Relaxed structures: TiNb3C2P2

Films of TiNb3C2P2 with (11-20) faces were cut to different thicknesses. Each has the bulk's composition, and bare surfaces. The in-plane lattice was held at the bulk's, and all atoms relaxed.

The (11-20) surface of TiNb3C2P2 (P3m1), 4.9 Å film, relaxed in r2SCAN:
24
Lattice="11.5057 0 0 0 5.6743 0 0 0 16.2384" pbc="T T F"
P 9.815 1.221 6.216
P 4.004 2.599 6.225
Ti 0.062 2.917 6.632
C 1.113 4.715 6.634
C 6.919 4.742 6.603
Nb 2.245 0.808 6.652
Nb 5.781 0.853 6.68
Nb 8.056 2.956 6.673
Ti 11.411 0.03 8.119
Nb 8.253 0.062 8.119
C 1.085 1.874 8.119
C 6.922 1.905 8.119
Nb 2.376 3.713 8.119
Nb 5.596 3.743 8.119
P 9.813 3.796 8.119
P 4.016 5.672 8.119
Nb 2.245 0.808 9.587
Nb 5.781 0.853 9.558
Ti 0.062 2.917 9.606
Nb 8.056 2.956 9.566
C 1.113 4.715 9.605
C 6.919 4.742 9.635
P 9.815 1.221 10.023
P 4.004 2.599 10.013

The (11-20) surface of TiNb3C2P2 (P3m1), 4.9 Å film, relaxed in PBEsol:
24
Lattice="11.4822 0 0 0 5.6102 0 0 0 16.2384" pbc="T T F"
P 9.803 1.188 6.295
P 3.994 2.591 6.293
Ti 0.07 2.88 6.639
C 1.107 4.667 6.635
C 6.906 4.688 6.604
Nb 2.234 0.81 6.655
Nb 5.776 0.851 6.68
Nb 8.03 2.907 6.678
P 4.005 0.027 8.119
Nb 8.23 0.046 8.119
Ti 11.381 0.034 8.119
C 1.091 1.852 8.119
C 6.905 1.877 8.119
Nb 2.369 3.675 8.119
Nb 5.587 3.705 8.119
P 9.8 3.721 8.119
Nb 2.234 0.81 9.583
Nb 5.776 0.851 9.559
Ti 0.07 2.88 9.599
Nb 8.03 2.907 9.561
C 1.107 4.667 9.603
C 6.906 4.688 9.635
P 9.803 1.188 9.943
P 3.994 2.591 9.945

The (11-20) surface of TiNb3C2P2 (P3m1), 6.5 Å film, relaxed in r2SCAN:
32
Lattice="11.5057 0 0 0 5.6743 0 0 0 17.8576" pbc="T T F"
P 9.813 1.216 6.21
P 3.998 2.595 6.224
C 6.918 4.737 6.54
C 1.109 4.736 6.648
Nb 2.274 0.818 6.691
Nb 5.79 0.867 6.679
Ti 0.014 2.922 6.676
Nb 8.05 2.934 6.666
Nb 8.155 0.022 8.084
Ti 11.453 0.022 8.085
C 1.089 1.878 8.119
Nb 2.348 3.726 8.087
Nb 5.701 3.767 8.088
P 9.813 3.8 8.108
P 4.027 5.672 8.105
C 6.925 1.899 8.154
P 9.813 0.963 9.749
C 1.089 4.715 9.739
C 6.925 4.737 9.703
Nb 2.348 0.889 9.771
Nb 5.701 0.93 9.769
P 4.027 2.835 9.753
Nb 8.155 2.86 9.774
Ti 11.453 2.859 9.772
Ti 0.014 0.085 11.182
Nb 8.05 0.097 11.192
C 1.109 1.899 11.21
Nb 2.274 3.655 11.166
Nb 5.79 3.704 11.178
C 6.918 1.899 11.318
P 9.813 4.053 11.648
P 3.998 5.432 11.633

The (11-20) surface of TiNb3C2P2 (P3m1), 6.5 Å film, relaxed in PBEsol:
32
Lattice="11.4822 0 0 0 5.6102 0 0 0 17.8576" pbc="T T F"
P 9.797 1.173 6.31
P 3.994 2.588 6.309
C 6.904 4.681 6.565
Nb 2.26 0.82 6.701
Nb 5.77 0.861 6.695
Ti 0.02 2.889 6.687
Nb 8.043 2.894 6.686
C 1.103 4.684 6.653
P 4.014 0.003 8.113
Nb 8.139 0.023 8.098
Ti 11.432 0.023 8.099
C 1.089 1.857 8.131
Nb 2.335 3.688 8.096
Nb 5.689 3.721 8.097
P 9.802 3.75 8.12
C 6.91 1.875 8.153
P 9.802 0.945 9.738
P 4.014 2.808 9.745
C 1.089 4.662 9.727
C 6.91 4.68 9.705
Nb 2.335 0.883 9.761
Nb 5.689 0.916 9.76
Nb 8.139 2.828 9.76
Ti 11.432 2.828 9.759
Ti 0.02 0.083 11.171
Nb 8.043 0.089 11.171
C 1.103 1.879 11.205
Nb 2.26 3.625 11.156
Nb 5.77 3.667 11.163
C 6.904 1.876 11.293
P 9.797 3.978 11.547
P 3.994 5.393 11.548

The (11-20) surface of TiNb3C2P2 (P3m1), 8.1 Å film, relaxed in r2SCAN:
40
Lattice="11.5057 0 0 0 5.6743 0 0 0 19.4768" pbc="T T F"
P 9.813 1.199 6.207
P 3.998 2.621 6.209
C 6.921 4.743 6.542
Nb 2.282 0.832 6.692
Nb 5.758 0.859 6.666
Ti 0 2.921 6.666
Nb 8.086 2.95 6.656
C 1.1 4.736 6.658
Nb 8.142 0.034 8.084
Ti 11.44 0.027 8.078
C 1.094 1.874 8.112
C 6.922 1.894 8.085
Nb 2.347 3.73 8.051
Nb 5.708 3.751 8.086
P 9.807 3.806 8.109
P 4.032 5.655 8.096
Nb 2.286 0.903 9.738
Nb 5.761 0.969 9.738
P 9.825 0.973 9.738
Ti 0.035 2.843 9.738
P 4.022 2.823 9.738
Nb 8.093 2.819 9.738
C 1.097 4.702 9.738
C 6.925 4.734 9.738
Nb 8.142 0.034 11.392
Ti 11.44 0.027 11.399
C 1.094 1.874 11.365
C 6.922 1.894 11.392
Nb 2.347 3.73 11.426
Nb 5.708 3.751 11.39
P 9.807 3.806 11.368
P 4.032 5.655 11.381
Nb 2.282 0.832 12.785
Nb 5.758 0.859 12.811
Ti 0 2.921 12.811
Nb 8.086 2.95 12.82
C 1.1 4.736 12.818
C 6.921 4.743 12.935
P 9.813 1.199 13.27
P 3.998 2.621 13.267

The (11-20) surface of TiNb3C2P2 (P3m1), 8.1 Å film, relaxed in PBEsol:
40
Lattice="11.4822 0 0 0 5.6102 0 0 0 19.4768" pbc="T T F"
P 9.799 1.158 6.316
P 3.994 2.613 6.3
C 6.906 4.686 6.567
Nb 2.268 0.832 6.71
Nb 5.751 0.858 6.684
Ti 0.008 2.887 6.686
Nb 8.066 2.903 6.679
C 1.098 4.685 6.675
Nb 8.125 0.025 8.109
Ti 11.419 0.024 8.106
C 1.093 1.855 8.128
C 6.908 1.872 8.107
Nb 2.334 3.695 8.089
Nb 5.695 3.714 8.11
P 9.794 3.749 8.127
P 4.021 5.604 8.112
Nb 2.277 0.898 9.738
Nb 5.75 0.955 9.738
P 9.81 0.959 9.738
Ti 0.03 2.807 9.738
P 4.01 2.792 9.738
Nb 8.074 2.789 9.738
C 1.087 4.652 9.738
C 6.91 4.679 9.738
C 1.093 1.855 11.349
P 9.794 3.749 11.349
Nb 8.125 0.025 11.367
Ti 11.419 0.024 11.371
C 6.908 1.872 11.37
Nb 2.334 3.695 11.388
Nb 5.695 3.714 11.367
P 4.021 5.604 11.364
Nb 2.268 0.832 12.767
Nb 5.751 0.858 12.793
Ti 0.008 2.887 12.791
Nb 8.066 2.903 12.798
C 1.098 4.685 12.801
C 6.906 4.686 12.91
P 9.799 1.158 13.16
P 3.994 2.613 13.177
